Relaxed structures: CdTe

In CdTe, a fraction x of the Cd atoms was replaced by Hg. Every composition used one cell of 8 atoms with 4 of these sites, and the atoms and the lattice relaxed.

CdTe (Fm-3m), relaxed in LDA (VASP):
{"group": "Fm-3m", "cell": {"a": 5.945}, "sites": [["Cd", "4a", 0, 0, 0], ["Te", "4b", 0, 0, 0.5]]}

Cd3HgTe4 (Pm-3m), unstable to distortion according to a learned potential, relaxed in LDA (VASP):
{"group": "Pm-3m", "cell": {"a": 5.95}, "sites": [["Cd", "3c", 0, 0.5, 0.5], ["Hg", "1a", 0, 0, 0], ["Te", "1b", 0.5, 0.5, 0.5], ["Te", "3d", 0, 0, 0.5]]}

CdHgTe2 (P4/mmm), relaxed in LDA (VASP):
{"group": "P4/mmm", "cell": {"a": 4.217, "c": 5.933}, "sites": [["Cd", "1d", 0.5, 0.5, 0.5], ["Hg", "1a", 0, 0, 0], ["Te", "1b", 0, 0, 0.5], ["Te", "1c", 0.5, 0.5, 0]]}
